Relaxed structures: TaVO5

In TaVO5, every O atom was replaced by S or Se. Each began in the structure of TaVO5, and the atoms and the lattice relaxed within its symmetry.

TaVO5 (C2/m), relaxed in PBE (VASP):
{"group": "C2/m", "cell": {"a": 8.15, "b": 6.537, "c": 8.704, "beta": 98.08}, "sites": [["O", "2a", 0, 0, 0], ["O", "2d", 0, 0.5, 0.5], ["O", "4i", 0.1901, 0, 0.6179], ["O", "4i", 0.2051, 0.5, 0.0982], ["O", "8j", 0.0051, 0.2423, 0.7629], ["Ta", "4i", 0.0886, 0.5, 0.3071], ["V", "4i", 0.092, 0, 0.8247]]}

TaVS5 (C2/m), unstable to distortion according to a learned potential, relaxed in PBE (VASP):
{"group": "C2/m", "cell": {"a": 9.495, "b": 8.006, "c": 10.438, "beta": 96.01}, "sites": [["S", "2a", 0, 0, 0], ["S", "2d", 0, 0.5, 0.5], ["S", "4i", 0.1731, 0.5, 0.073], ["S", "4i", 0.1903, 0, 0.6184], ["S", "8j", 0.0555, 0.2717, 0.7842], ["Ta", "4i", 0.072, 0.5, 0.2909], ["V", "4i", 0.1233, 0, 0.8276]]}

TaVSe5 (C2/m), unstable to distortion according to a learned potential, relaxed in PBE (VASP):
{"group": "C2/m", "cell": {"a": 9.853, "b": 8.415, "c": 10.992, "beta": 96.17}, "sites": [["Se", "2a", 0, 0, 0], ["Se", "2d", 0, 0.5, 0.5], ["Se", "4i", 0.1659, 0.5, 0.0709], ["Se", "4i", 0.1864, 0, 0.6134], ["Se", "8j", 0.0631, 0.2749, 0.7843], ["Ta", "4i", 0.0736, 0.5, 0.2914], ["V", "4i", 0.1241, 0, 0.8275]]}
